Pt6GeSi2 (P31m)

This crystal was built from Pd6GeSi2 (P-62m; itself made from Pd2Si by substitution) by replacing Pd by Pt.

VASP relaxed the cell in PBEsol, with PBE PAW potentials (Si, Ge_d, Pt), a 500 eV cutoff, Gaussian smearing of 0.1 eV. A copy was also relaxed with the machine-learned potential MACE-MPA-0.

Computing times, on virtual CPUs of a shared server
Method | k-points | One run
PBEsol (VASP) | 6×6×10 | 2.1 min on 1 CPU
LAK (VASP) | 6×6×10 | 5.8 min on 2 CPUs
MACE-MPA-0 | n/a | under 1 s on 1 CPU
One run is the wall time to compute the 9-atom cell from scratch, at fixed geometry with those k-points, plus any analysis of its bands, orbitals and charges, which differs between methods.

A machine-learned potential finds that this structure, once disturbed, distorts and gains at least 17 meV per atom. The relaxed crystal lies within 0.1 Å of the higher symmetry P-62m. In a test of crystals so near a higher symmetry, about one in twenty had stopped over 1 meV per atom short of its minimum. The density of states is a broadened average over interpolated bands, and can be 20% or more from the value at the Fermi level itself.

data_Pt6GeSi2
_symmetry_space_group_name_H-M 'P31m'
_symmetry_Int_Tables_number 157
_cell_length_a 6.612
_cell_length_b 6.612
_cell_length_c 3.495
_cell_angle_alpha 90
_cell_angle_beta 90
_cell_angle_gamma 120
loop_
_atom_site_label
_atom_site_fract_x
_atom_site_fract_y
_atom_site_fract_z
Si1 0.3333 0.6667 0.0032
Ge1 0 0 0.4993
Pt1 0 0.71 0.999
Pt2 0 0.381 0.4991

Formation energy (eV/atom): PBEsol gives −0.557, MACE-MPA-0 gives −0.514
Volume per atom (Å³): PBEsol gives 14.70, MACE-MPA-0 gives 15.27
Bulk modulus (GPa): MACE-MPA-0 gives 180
Density of states at E_F (states/eV per atom): PBEsol gives 0.18

It has no band gap in PBEsol, and the states at the Fermi level are mainly Pt d.

At 0 K, MACE-MPA-0 finds it unstable, with imaginary vibration at the zone centre (down to 55i cm⁻¹).